Relaxed structures: LaCoIn5

One point defect at a time was put into LaCoIn5: In-on-Co antisite; La-on-In antisite (12-fold site). The perfect cell has 28 atoms. Its lattice was held, and the atoms relaxed.

A neutral In-on-Co antisite in LaCoIn5 (P4/mmm), 28-atom cell, relaxed in r2SCAN:
{"group": "I4/mmm", "cell": {"a": 9.27, "c": 15.267}, "sites": [["Co", "2b", 0, 0, 0.5], ["Co", "4c", 0, 0.5, 0], ["In", "2a", 0, 0, 0], ["In", "8f", 0.25, 0.25, 0.25], ["In", "16n", 0, 0.2453, 0.4054], ["In", "16n", 0, 0.2705, 0.0978], ["La", "4d", 0, 0.5, 0.25], ["La", "4e", 0, 0, 0.2425]]}

A neutral In-on-Co antisite in LaCoIn5 (P4/mmm), 28-atom cell, relaxed in PBEsol:
{"group": "I4/mmm", "cell": {"a": 9.179, "c": 15.111}, "sites": [["Co", "2b", 0, 0, 0.5], ["Co", "4c", 0, 0.5, 0], ["In", "2a", 0, 0, 0], ["In", "8f", 0.25, 0.25, 0.25], ["In", "16n", 0, 0.2456, 0.4049], ["In", "16n", 0, 0.2696, 0.0985], ["La", "4d", 0, 0.5, 0.25], ["La", "4e", 0, 0, 0.2432]]}

A neutral La-on-In antisite (12-fold site) in LaCoIn5 (P4/mmm), 28-atom cell, relaxed in r2SCAN:
{"group": "I4/mmm", "cell": {"a": 9.27, "c": 15.267}, "sites": [["Co", "8f", 0.25, 0.25, 0.25], ["In", "2b", 0, 0, 0.5], ["In", "4c", 0, 0.5, 0], ["In", "16n", 0, 0.2499, 0.1563], ["In", "16n", 0, 0.2532, 0.3416], ["La", "2a", 0, 0, 0], ["La", "8h", 0.2435, 0.2435, 0.5]]}

A neutral La-on-In antisite (12-fold site) in LaCoIn5 (P4/mmm), 28-atom cell, relaxed in PBEsol:
{"group": "I4/mmm", "cell": {"a": 9.179, "c": 15.111}, "sites": [["Co", "8f", 0.25, 0.25, 0.25], ["In", "2b", 0, 0, 0.5], ["In", "4c", 0, 0.5, 0], ["In", "16n", 0, 0.2495, 0.156], ["In", "16n", 0, 0.253, 0.3426], ["La", "2a", 0, 0, 0], ["La", "8h", 0.2443, 0.2443, 0.5]]}
